Relaxed structures: ScZn3

Films of ScZn3 with (0001) faces were cut to different thicknesses. Each has the bulk's composition, and bare surfaces. The in-plane lattice was held at the bulk's, and all atoms relaxed.

The (0001) surface of ScZn3 (P63/mmc), 4.4 Å film, relaxed in PBE (VASP):
8
Lattice="5.9099 0 0 -2.955 5.1182 0 0 0 15.1991" pbc="T T F"
Zn 1.335 0.771 6.308
Zn 4.574 0.771 6.308
Zn 2.955 3.576 6.308
Sc 0 3.412 6.799
Sc 2.955 1.706 8.4
Zn 0 1.542 8.891
Zn -1.62 4.347 8.891
Zn 1.62 4.347 8.891

The (0001) surface of ScZn3 (P63/mmc), 6.6 Å film, relaxed in PBE (VASP):
12
Lattice="5.9099 0 0 -2.955 5.1182 0 0 0 17.3981" pbc="T T F"
Sc 0 3.412 6.437
Zn 1.356 0.783 6.458
Zn 4.554 0.783 6.458
Zn 2.955 3.552 6.458
Zn 0 1.707 8.699
Sc 2.955 1.706 8.699
Zn -1.477 4.265 8.699
Zn 1.477 4.265 8.699
Zn 1.356 0.783 10.94
Zn 4.554 0.783 10.94
Zn 2.955 3.552 10.94
Sc 0 3.412 10.961

The (0001) surface of ScZn3 (P63/mmc), 8.8 Å film, relaxed in PBE (VASP):
16
Lattice="5.9099 0 0 -2.955 5.1182 0 0 0 19.5972" pbc="T T F"
Zn 1.33 0.768 6.439
Zn 4.58 0.768 6.439
Zn 2.955 3.583 6.439
Sc 0 3.412 6.493
Sc 2.955 1.706 8.59
Zn 0 1.664 8.72
Zn -1.514 4.286 8.72
Zn 1.514 4.286 8.72
Zn 1.441 0.832 10.877
Zn 4.469 0.832 10.877
Zn 2.955 3.454 10.877
Sc 0 3.412 11.007
Sc 2.955 1.706 13.105
Zn 0 1.536 13.159
Zn -1.625 4.35 13.159
Zn 1.625 4.35 13.159
